Computed properties of Ru2PtNi2Al5 (P4/mmm)

The starting structure is that of NiAl (Pm-3m), with 2/5 of the Ni replaced by Ru and 1/5 of the Ni replaced by Pt in one ordered arrangement.

How was it computed?
The geometry is from r2SCAN (our DFT code, 500 eV cutoff) under symmetry constraints. Values from PBEsol (our DFT code) and the machine-learned potential PET-OMat-S follow a separate relaxation.

Computing times, on virtual CPUs of a shared Intel Xeon (Granite Rapids) server
Method | k-points | One run
r2SCAN (our DFT code) | 10×10×2 | 79 s on 2 CPUs
r2SCAN (VASP) | 10×10×2 | not given
PBEsol (our DFT code) | 10×10×2 | 57 s on 1 CPU
r2SCAN+rVV10 (our DFT code) | 10×10×2 | 75 s on 1 CPU
PET-OMat-S | n/a | under 1 s on 1 CPU
One run is the wall time to compute the 10-atom cell from scratch, at fixed geometry with those k-points, plus any analysis of its bands, orbitals and charges, which differs between methods.

The properties listed below are for a state with no moment on Ni. The density of states is a broadened average over interpolated bands, and can be 20% or more from the value at the Fermi level itself.

What does the calculation predict?
Property | r2SCAN | PBEsol | PET-OMat-S
Formation energy (eV/atom) | −0.773 | −0.722 | −0.721
Volume per atom (Å³) | 12.93 | 12.87 | 13.24
Bulk modulus (GPa) | n/a | 194 | 174
Density of states at E_F (states/eV per atom) | 0.39 | 0.46 | n/a
Shear modulus (GPa) | n/a | 90 | 81
Debye temperature from elasticity (K) | n/a | 464 | 444
Highest phonon at Γ (cm⁻¹) | n/a | 383 | 371

It has no band gap in r2SCAN, and the states at the Fermi level are mainly Ru d and Ni d.

What is known of its stability?
At 0 K, PBEsol finds no imaginary vibration at the zone centre.

Where are the atoms?
The crystal is tetragonal (P4/mmm). Its primitive cell in POSCAR format:
Ru2PtNi2Al5
1.0
3.0119 0 0
0 3.0119 0
0 0 14.2579
Al Ni Ru Pt
5 2 2 1
Direct
0.5 0.5 0.7004
0.5 0.5 0.893
0.5 0.5 0.107
0.5 0.5 0.2996
0.5 0.5 0.5
0 0 0.8038
0 0 0.1962
0 0 0.6053
0 0 0.3947
0 0 0